Relaxed structures: Hf4NbC2N3

One point defect at a time was put into Hf4NbC2N3: C vacancy (next to 2 Hf and 4 Nb); Nb vacancy; H interstitial. The perfect cell has 50 atoms. Its lattice was held, and the atoms relaxed.

A neutral C vacancy (next to 2 Hf and 4 Nb) in Hf4NbC2N3 (I4mm), 50-atom cell, relaxed in r2SCAN:
{"group": "I4", "cell": {"a": 7.174, "c": 22.788}, "sites": [["C", "2a", 0, 0, 0.7005], ["C", "8c", 0.1003, 0.6999, 0.1998], ["C", "8c", 0.1017, 0.6992, 0.5998], ["Hf", "2a", 0, 0, 0.0011], ["Hf", "2a", 0, 0, 0.2009], ["Hf", "2a", 0, 0, 0.3989], ["Hf", "2a", 0, 0, 0.7985], ["Hf", "8c", 0.099, 0.7009, 0.9007], ["Hf", "8c", 0.1, 0.6993, 0.2976], ["Hf", "8c", 0.1009, 0.6991, 0.698], ["Hf", "8c", 0.1023, 0.698, 0.5027], ["N", "2a", 0, 0, 0.2997], ["N", "2a", 0, 0, 0.4974], ["N", "2a", 0, 0, 0.9012], ["N", "8c", 0.1007, 0.7001, 0.4], ["N", "8c", 0.1012, 0.6994, 0.8019], ["N", "8c", 0.1022, 0.6972, 0.9983], ["Nb", "2a", 0, 0, 0.6028], ["Nb", "8c", 0.1065, 0.689, 0.1011]]}

A neutral C vacancy (next to 2 Hf and 4 Nb) in Hf4NbC2N3 (I4mm), 50-atom cell, relaxed in PBEsol:
{"group": "I4", "cell": {"a": 7.131, "c": 22.634}, "sites": [["C", "2a", 0, 0, 0.7001], ["C", "8c", 0.1, 0.7, 0.1992], ["C", "8c", 0.1021, 0.699, 0.5999], ["Hf", "2a", 0, 0, 0.0002], ["Hf", "2a", 0, 0, 0.2011], ["Hf", "2a", 0, 0, 0.3989], ["Hf", "2a", 0, 0, 0.7993], ["Hf", "8c", 0.0993, 0.7003, 0.9007], ["Hf", "8c", 0.1002, 0.699, 0.2982], ["Hf", "8c", 0.1011, 0.6993, 0.6986], ["Hf", "8c", 0.1021, 0.6984, 0.5019], ["N", "2a", 0, 0, 0.2992], ["N", "2a", 0, 0, 0.4982], ["N", "2a", 0, 0, 0.9014], ["N", "8c", 0.1006, 0.7001, 0.4001], ["N", "8c", 0.1012, 0.6994, 0.8014], ["N", "8c", 0.1016, 0.6985, 0.9992], ["Nb", "2a", 0, 0, 0.6023], ["Nb", "8c", 0.1079, 0.6871, 0.1008]]}

A neutral Nb vacancy in Hf4NbC2N3 (I4mm), 50-atom cell, relaxed in r2SCAN:
{"group": "I4", "cell": {"a": 7.174, "c": 22.788}, "sites": [["C", "2a", 0, 0, 0.1062], ["C", "2a", 0, 0, 0.4993], ["C", "8c", 0.1006, 0.6918, 0.9995], ["C", "8c", 0.1011, 0.7, 0.5994], ["Hf", "2a", 0, 0, 0.1996], ["Hf", "2a", 0, 0, 0.4041], ["Hf", "2a", 0, 0, 0.5966], ["Hf", "2a", 0, 0, 0.7984], ["Hf", "8c", 0.0961, 0.7055, 0.9047], ["Hf", "8c", 0.0968, 0.7047, 0.0963], ["Hf", "8c", 0.102, 0.6988, 0.3012], ["Hf", "8c", 0.102, 0.6988, 0.6966], ["N", "2a", 0, 0, 0.3011], ["N", "2a", 0, 0, 0.7005], ["N", "2a", 0, 0, 0.8934], ["N", "8c", 0.099, 0.7011, 0.3989], ["N", "8c", 0.0997, 0.7, 0.7998], ["N", "8c", 0.1002, 0.6993, 0.2025], ["Nb", "8c", 0.119, 0.6963, 0.5009]]}

A neutral Nb vacancy in Hf4NbC2N3 (I4mm), 50-atom cell, relaxed in PBEsol:
{"group": "I4", "cell": {"a": 7.131, "c": 22.634}, "sites": [["C", "2a", 0, 0, 0.1053], ["C", "2a", 0, 0, 0.4994], ["C", "8c", 0.1008, 0.7, 0.5989], ["C", "8c", 0.1009, 0.6921, 0.9996], ["Hf", "2a", 0, 0, 0.2002], ["Hf", "2a", 0, 0, 0.403], ["Hf", "2a", 0, 0, 0.5975], ["Hf", "2a", 0, 0, 0.7982], ["Hf", "8c", 0.0963, 0.7051, 0.9038], ["Hf", "8c", 0.0971, 0.7042, 0.097], ["Hf", "8c", 0.1017, 0.699, 0.3011], ["Hf", "8c", 0.1019, 0.6989, 0.6974], ["N", "2a", 0, 0, 0.301], ["N", "2a", 0, 0, 0.7], ["N", "2a", 0, 0, 0.8942], ["N", "8c", 0.0991, 0.7009, 0.3996], ["N", "8c", 0.0997, 0.7001, 0.8], ["N", "8c", 0.1003, 0.6994, 0.2019], ["Nb", "8c", 0.1165, 0.6975, 0.5007]]}

A neutral H interstitial in Hf4NbC2N3 (I4mm), 50-atom cell, relaxed in r2SCAN:
51
Lattice="-6.4169 3.2085 0 3.2085 6.4169 0 -4.8127 -1.6042 -11.394" pbc="T T T"
C -6.416 -0.034 -11.366
C -9.625 3.177 -11.363
C -6.418 3.18 -11.366
C -3.212 3.176 -11.361
C -6.413 6.386 -11.361
Hf -6.421 3.174 -9.156
Hf -3.214 3.177 -9.155
Hf -6.412 6.386 -9.155
Hf -3.204 6.389 -9.156
Hf -9.625 3.177 -9.15
N -8.022 4.788 -9.061
N -4.813 4.781 -9.067
N -1.603 4.775 -9.061
N -8.029 1.572 -9.046
N -4.805 1.573 -9.046
N -6.423 3.293 -6.915
N -3.202 6.269 -6.915
N -3.208 -0.031 -6.816
Hf -4.854 1.571 -6.795
Hf -1.614 1.572 -6.82
N -3.217 3.171 -6.813
Hf -4.813 4.781 -6.824
Hf -1.594 4.782 -6.82
N -6.408 6.392 -6.813
Hf -4.771 7.992 -6.795
H -6.417 1.573 -5.702
N -1.604 1.564 -4.571
N -4.813 4.781 -4.567
N -1.604 4.79 -4.571
N -4.712 1.58 -4.48
Hf -6.415 3.154 -4.504
Hf -3.206 3.18 -4.474
Hf -0.003 3.174 -4.474
Hf -3.21 6.409 -4.504
Hf 0 6.385 -4.469
N -4.913 7.983 -4.48
C -6.416 3.175 -2.268
C -3.205 3.179 -2.252
C -0.003 3.175 -2.252
C -3.209 6.387 -2.268
Hf -1.602 1.569 -2.202
Hf -4.813 4.781 -2.206
Hf -1.607 4.785 -2.202
Hf 1.601 4.779 -2.206
C 0 6.385 -2.246
Hf -1.601 7.992 -2.206
Nb -3.205 3.181 -0.023
Nb -0.003 3.173 -0.023
Nb -3.215 6.391 -0.011
Nb 0 6.385 -0.013
Nb -3.202 9.589 -0.011

A neutral H interstitial in Hf4NbC2N3 (I4mm), 50-atom cell, relaxed in PBEsol:
51
Lattice="-6.3778 3.1889 0 3.1889 6.3778 0 -4.7833 -1.5944 -11.3171" pbc="T T T"
C -6.377 -0.033 -11.293
C -9.567 3.158 -11.288
C -6.379 3.159 -11.293
C -3.192 3.157 -11.288
C -6.375 6.348 -11.288
Hf -9.567 3.158 -9.073
Hf -6.381 3.157 -9.083
Hf -3.192 3.158 -9.077
Hf -6.374 6.346 -9.077
Hf -3.186 6.347 -9.083
N -7.975 1.563 -9.001
N -4.78 1.564 -9.001
N -1.594 4.748 -9.015
N -7.973 4.757 -9.015
N -4.783 4.752 -9.02
N -6.384 3.26 -6.857
N -3.183 6.244 -6.857
N -3.189 -0.031 -6.768
Hf -4.809 1.56 -6.755
Hf -1.602 1.569 -6.777
N -3.2 3.151 -6.766
Hf -1.587 4.747 -6.777
Hf -4.783 4.752 -6.78
N -6.367 6.353 -6.766
Hf -4.757 7.944 -6.755
H -6.378 1.563 -5.661
N -4.692 1.571 -4.452
N -1.592 1.553 -4.531
Hf -6.376 3.139 -4.482
Hf -3.184 3.16 -4.458
Hf -0.005 3.155 -4.458
N -4.783 4.752 -4.528
N -1.597 4.762 -4.531
Hf 0 6.346 -4.454
Hf -3.191 6.365 -4.482
N -4.874 7.934 -4.452
Hf -1.593 1.56 -2.199
C -6.377 3.155 -2.239
C -3.186 3.159 -2.225
C -0.003 3.156 -2.225
Hf 1.591 4.75 -2.202
Hf -4.783 4.752 -2.203
Hf -1.596 4.755 -2.199
C -3.19 6.349 -2.239
C 0 6.346 -2.22
Hf -1.591 7.943 -2.202
Nb -3.188 3.16 -0.012
Nb -0.001 3.155 -0.012
Nb 0 6.346 -0.004
Nb -3.192 6.352 -0.001
Nb -3.185 9.53 -0.001
